ZrNiSi (I4/mmm)

The starting structure is a calculated one from the Alexandria database (agm002022768).

How was it computed?
r2SCAN: meta-GGA DFT (our DFT code), gave the structure
PBEsol: plane-wave DFT (our DFT code), relaxed for itself

Computing times, on virtual CPUs of a shared AMD EPYC server
Method | k-points | One run
r2SCAN (our DFT code) | 11×11×11 | 61 s on 1 CPU
PBEsol (our DFT code) | 11×11×11 | 37 s on 1 CPU
TM (VASP) | 11×11×11 | not given
MS2 (VASP) | 11×11×11 | not given
HSE06 (our DFT code) | 9×9×9 | 43 s on 8 CPUs
HSEsol+SOC (our DFT code) | 9×9×9 | 2.6 min on 16 CPUs
PBEsol+DMFT (w2dynamics) | 12×12×12 | not given
One run is the wall time to compute the 6-atom cell from scratch, at fixed geometry with those k-points, plus any analysis of its bands, orbitals and charges, which differs between methods. DMFT's k-points and times are for primitive cells, which can have fewer atoms, and one run covers its bands and all the iterations of its loop.

The properties listed below are for a state with no moment on Ni. The plasma energy is the unscreened one, from the bands' slopes on the Fermi surface, which was sampled on a fine grid of its own, and not on the k-mesh. It is not the plasmon's energy, which is shifted by transitions between bands. Among metals that have been measured, Drude fits to optical data mostly come within 10% of such values for simple and noble metals. They are up to about 40% lower for transition metals and their compounds, and lower still for strongly correlated ones. The mean over directions is a root mean square, and can be far from the value in any one direction: here the values in the basal plane and along c differ by a factor of up to 1.6. The resistivity is only the part that phonons cause in a perfect, ordered crystal, by the Boltzmann equation with harmonic phonons and no thermal expansion. In tests, half of 74 compounds measured 1.1 to 2 times r2SCAN's value, or 1.2 to 2.1 times PBEsol's, in part from their defects. A quarter measured more, carbides often several times as much, and a few about a third less than was computed. The mean over directions is the inverse of the mean conductivity, and is near a polycrystal's value.

Where are the atoms?
The crystal is tetragonal (I4/mmm). Its primitive cell in extended XYZ format, in Å:
6
Lattice="0 -3.7356 0 -3.7356 0 0 1.8678 -1.8678 -6.4813" pbc="T T T"
Si -1.868 -1.868 -1.443
Si 0 -3.736 -5.038
Ni 0 -1.868 0
Ni -1.868 0 0
Zr -1.868 -1.868 -4.293
Zr 0 -3.736 -2.188

What is known of its stability?
At 0 K, r2SCAN finds no imaginary vibration in a supercell of 384 atoms.

What does the calculation predict?
Property | Method and value
Formation energy (eV/atom) | r2SCAN gives −0.871, PBEsol gives −0.913
Volume per atom (Å³) | r2SCAN gives 15.07, PBEsol gives 14.81
Resistivity from phonons at 300 K (mean over directions), in μΩ cm | r2SCAN gives 21.7, PBEsol gives 21.6
Drude plasma energy (mean over directions), in eV | r2SCAN gives 3.96, PBEsol gives 3.89

It has no band gap in r2SCAN, and the states at the Fermi level are mainly Ni d and Zr d. It has none in HSE06 or HSEsol+SOC either. Dynamical mean-field theory (PBEsol+DMFT in w2dynamics; U = 8.5 eV and J = 0.93 eV on Ni d) describes the paramagnet at 600 K. Such results depend on U and J. The paramagnet is a Fermi liquid. It has a mass enhancement of 1.2 and no large unscreened d moment.